CoNi6Al7 (P4/mmm)

This crystal was built from IrNi6Al7 (P4/mmm; itself made from NiAl by substitution) by replacing Ir by Co.

We optimised the atoms and lattice with plane-wave PBE in VASP, keeping the symmetry. For comparison we relaxed it with the machine-learned potential PET-OMat-S.

Computing times, on virtual CPUs of a shared server
Method | k-points | One run
PBE (VASP) | 12×12×2 | 3.6 min on 16 CPUs
PET-OMat-S | n/a | under 1 s on 1 CPU
One run is the wall time to compute the 14-atom cell from scratch, at fixed geometry with those k-points, plus any analysis of its bands, orbitals and charges, which differs between methods.

The density of states is a broadened average over interpolated bands, and can be 20% or more from the value at the Fermi level itself. The spins were started parallel, and another order may lie lower.

The crystal is tetragonal (P4/mmm). Its primitive cell in fractional coordinates:
a, b, c = 2.88, 2.88, 20.319 Å; α, β, γ = 90°, 90°, 90°
Al 0.5 0.5 0.9305
Al 0.5 0.5 0.0695
Al 0.5 0.5 0.2132
Al 0.5 0.5 0.3565
Al 0.5 0.5 0.5
Al 0.5 0.5 0.6435
Al 0.5 0.5 0.7868
Ni 0 0 0.8587
Ni 0 0 0.1413
Ni 0 0 0.2848
Ni 0 0 0.4287
Ni 0 0 0.5713
Ni 0 0 0.7152
Co 0 0 0

At 0 K, PET-OMat-S finds no imaginary vibration in a supercell of 56 atoms.

Formation energy (eV/atom): PBE gives −0.653, PET-OMat-S gives −0.645
Spin moment per atom (μB): PBE gives 0.02
Volume per atom (Å³): PBE gives 12.04, PET-OMat-S gives 11.96
Bulk modulus (GPa): PET-OMat-S gives 159
Density of states within 0.4 eV of E_F (states/eV per atom): PBE gives 0.46

It has no band gap in PBE.